Relaxed structures: CdTe

Films of CdTe with (11-20) faces were cut to different thicknesses. Each has the bulk's composition, and bare surfaces. The in-plane lattice was held at the bulk's, and all atoms relaxed.

The (11-20) surface of CdTe (P63mc), 4.7 Å film, relaxed in PBE (VASP):
8
Lattice="8.0985 0 0 0 7.6654 0 0 0 15.3292" pbc="T T F"
Te 1.305 1.098 6.258
Te 6.793 4.931 6.258
Cd 0.998 3.693 7.29
Cd 7.101 7.525 7.29
Cd 5.047 3.693 8.04
Cd 3.051 7.525 8.04
Te 5.354 1.098 9.071
Te 2.744 4.931 9.071

The (11-20) surface of CdTe (P63mc), 11.6 Å film, relaxed in PBE (VASP):
20
Lattice="8.0985 0 0 0 7.6654 0 0 0 22.3166" pbc="T T F"
Te 1.483 0.959 6.294
Te 6.616 4.791 6.294
Cd 0.902 3.574 7.058
Cd 7.196 7.407 7.058
Cd 2.644 0.101 8.74
Cd 5.454 3.933 8.74
Te 5.388 1.034 8.815
Te 2.71 4.866 8.815
Cd 6.739 0.091 11.158
Te 1.367 1.032 11.158
Cd 1.36 3.924 11.158
Te 6.732 4.865 11.158
Te 5.388 1.034 13.502
Te 2.71 4.866 13.502
Cd 2.644 0.101 13.577
Cd 5.454 3.933 13.577
Cd 0.902 3.574 15.259
Cd 7.196 7.407 15.259
Te 1.483 0.959 16.023
Te 6.616 4.791 16.023
